Relaxed structures: LiF

One point defect at a time was put into strained LiF: Li vacancy; F vacancy; H interstitial. The perfect cell has 32 atoms. Its lattice was held, and the atoms relaxed.

LiF (I4/mmm), under +0.5% of biaxial strain in the (001) plane, relaxed in PBE (Quantum ESPRESSO):
{"group": "I4/mmm", "cell": {"a": 2.885, "c": 4.051}, "sites": [["F", "2b", 0, 0, 0.5], ["Li", "2a", 0, 0, 0]]}

A neutral Li vacancy in LiF (I4/mmm), under +0.5% of biaxial strain in the (001) plane, 32-atom cell, spin-polarized, relaxed in PBE (Quantum ESPRESSO):
{"group": "I4/mmm", "cell": {"a": 8.159, "c": 8.101}, "sites": [["F", "4d", 0, 0.5, 0.25], ["F", "4e", 0, 0, 0.2617], ["F", "8f", 0.25, 0.25, 0.25], ["F", "8i", 0, 0.2625, 0], ["F", "8j", 0, 0.2498, 0.5], ["Li", "2b", 0, 0, 0.5], ["Li", "4c", 0, 0.5, 0], ["Li", "8h", 0.2447, 0.2447, 0], ["Li", "16n", 0, 0.2446, 0.2448]]}

A neutral F vacancy in LiF (I4/mmm), under +0.5% of biaxial strain in the (001) plane, 32-atom cell, spin-polarized, relaxed in PBE (Quantum ESPRESSO):
{"group": "I4/mmm", "cell": {"a": 8.159, "c": 8.101}, "sites": [["F", "2a", 0, 0, 0], ["F", "4c", 0, 0.5, 0], ["F", "8h", 0.2491, 0.2491, 0], ["F", "16n", 0, 0.2506, 0.2494], ["Li", "4d", 0, 0.5, 0.25], ["Li", "4e", 0, 0, 0.2455], ["Li", "8f", 0.25, 0.25, 0.25], ["Li", "8i", 0, 0.2498, 0], ["Li", "8j", 0, 0.255, 0.5]]}

A neutral H interstitial in LiF (I4/mmm), under +0.5% of biaxial strain in the (001) plane, 32-atom cell, spin-polarized, relaxed in PBE (Quantum ESPRESSO):
{"group": "I-42m", "cell": {"a": 8.159, "c": 8.101}, "sites": [["F", "8i", 0.1228, 0.1228, 0.3743], ["F", "8i", 0.1388, 0.1388, 0.8633], ["F", "16j", 0.1233, 0.3752, 0.1233], ["H", "2a", 0, 0, 0], ["Li", "8i", 0.1245, 0.1245, 0.6238], ["Li", "8i", 0.1341, 0.1341, 0.1315], ["Li", "16j", 0.1229, 0.3749, 0.3749]]}
